Relaxed structures: InSbS2

In InSbS2, every Sb atom was replaced by P, As or Bi. Each began in the structure of InSbS2, and the atoms and the lattice relaxed within its symmetry.

InAsS2 (P-6m2), held on the lattice of InSbS2, relaxed in PBEsol:
{"group": "P-6m2", "cell": {"a": 3.645, "c": 8.776}, "sites": [["As", "1d", "1/3", "2/3", 0.5], ["In", "1a", 0, 0, 0], ["S", "2g", 0, 0, 0.3212]]}
